Relaxed structures: PdCuAl2

In PdCuAl2, every Al atom was replaced by Si or Ga. Each began in the structure of PdCuAl2, and the atoms and the lattice relaxed within its symmetry.

PdCuAl2 (P4/mmm), relaxed in PBEsol:
{"group": "P4/mmm", "cell": {"a": 4.243, "c": 3.003}, "sites": [["Al", "2e", 0, 0.5, 0.5], ["Cu", "1c", 0.5, 0.5, 0], ["Pd", "1a", 0, 0, 0]]}

PdCuAl2 (P4/mmm), relaxed in r2SCAN+D3(BJ)-ATM:
{"group": "P4/mmm", "cell": {"a": 4.24, "c": 2.995}, "sites": [["Al", "2e", 0, 0.5, 0.5], ["Cu", "1c", 0.5, 0.5, 0], ["Pd", "1a", 0, 0, 0]]}

PdCuSi2 (P4/mmm), unstable to distortion according to a learned potential, relaxed in PBEsol:
{"group": "P4/mmm", "cell": {"a": 3.786, "c": 3.697}, "sites": [["Cu", "1c", 0.5, 0.5, 0], ["Pd", "1a", 0, 0, 0], ["Si", "2e", 0, 0.5, 0.5]]}

PdCuGa2 (P4/mmm), relaxed in PBEsol:
{"group": "P4/mmm", "cell": {"a": 4.074, "c": 3.329}, "sites": [["Cu", "1c", 0.5, 0.5, 0], ["Ga", "2e", 0, 0.5, 0.5], ["Pd", "1a", 0, 0, 0]]}

PdCuGa2 (P4/mmm), relaxed in r2SCAN+D3(BJ)-ATM:
{"group": "P4/mmm", "cell": {"a": 4.062, "c": 3.351}, "sites": [["Cu", "1c", 0.5, 0.5, 0], ["Ga", "2e", 0, 0.5, 0.5], ["Pd", "1a", 0, 0, 0]]}

PdCuGa2 (P4/mmm), held on the lattice of PdCuAl2, relaxed in r2SCAN:
{"group": "P4/mmm", "cell": {"a": 4.253, "c": 3.007}, "sites": [["Cu", "1c", 0.5, 0.5, 0], ["Ga", "2e", 0, 0.5, 0.5], ["Pd", "1a", 0, 0, 0]]}

PdCuGa2 (P4/mmm), held on the lattice of PdCuAl2, relaxed in PBEsol:
{"group": "P4/mmm", "cell": {"a": 4.243, "c": 3.004}, "sites": [["Cu", "1c", 0.5, 0.5, 0], ["Ga", "2e", 0, 0.5, 0.5], ["Pd", "1a", 0, 0, 0]]}
